Relaxed structures: Zr6CN3

In Zr6CN3, one N atom in 9 (site 1 of 3) was replaced by F or S. All runs used one cell of 30 atoms, in which the atoms and the lattice relaxed.

F substituting for N (site 1 of 3) in Zr6CN3 (R3), 1 in 9, relaxed in PBE (VASP):
30
Lattice="0 5.6983 0 0 2.8491 4.9349 15.8869 0 0" pbc="T T T"
F 2.555 0 0
N 5.326 0 0
N 10.5 0 0
C 13.323 0 0
Zr 6.643 1.921 0.031
Zr 11.904 1.856 0.004
Zr 4.058 3.785 0.01
Zr 14.537 3.762 0.044
N 0.055 2.849 1.645
N 5.235 2.849 1.645
C 8.044 2.849 1.645
N 13.129 2.849 1.645
Zr 6.643 4.711 1.648
Zr 11.904 4.767 1.606
Zr 4.058 0.965 1.652
Zr 14.537 1.006 1.655
Zr 9.272 6.606 1.688
Zr 1.271 4.731 1.754
Zr 14.537 3.779 3.236
Zr 1.271 7.513 3.22
Zr 6.643 1.916 3.256
Zr 11.904 1.924 3.325
Zr 4.058 3.797 3.273
Zr 9.272 3.858 3.305
C 2.755 5.698 3.29
N 7.861 5.698 3.29
N 10.678 5.698 3.29
N 15.793 5.698 3.29
Zr 1.271 4.852 4.896
Zr 9.272 6.632 4.876

S substituting for N (site 1 of 3) in Zr6CN3 (R3), 1 in 9, relaxed in PBE (VASP):
30
Lattice="0 5.7339 0 0 2.8669 4.9657 15.9794 0 0" pbc="T T T"
S 2.526 0 0
N 5.475 0 0
N 10.559 0 0
C 13.38 0 0
Zr 6.717 1.929 0.037
Zr 11.964 1.867 0.002
Zr 14.581 3.785 0.046
Zr 11.964 4.799 1.615
Zr 14.581 1.014 1.665
N 0.003 2.867 1.655
N 5.317 2.867 1.655
C 8.133 2.867 1.655
N 13.178 2.867 1.655
Zr 6.717 4.737 1.652
Zr 9.333 6.643 1.7
Zr 4.116 6.693 1.672
Zr 1.242 4.734 1.822
Zr 1.242 7.523 3.188
Zr 6.717 1.934 3.276
Zr 11.964 1.936 3.348
Zr 4.116 3.835 3.299
Zr 14.581 3.802 3.255
Zr 9.333 3.884 3.329
C 2.779 5.734 3.31
N 7.929 5.734 3.31
N 10.74 5.734 3.31
N 15.815 5.734 3.31
Zr 1.242 4.945 4.921
Zr 9.333 6.674 4.903
Zr 4.116 6.674 4.96
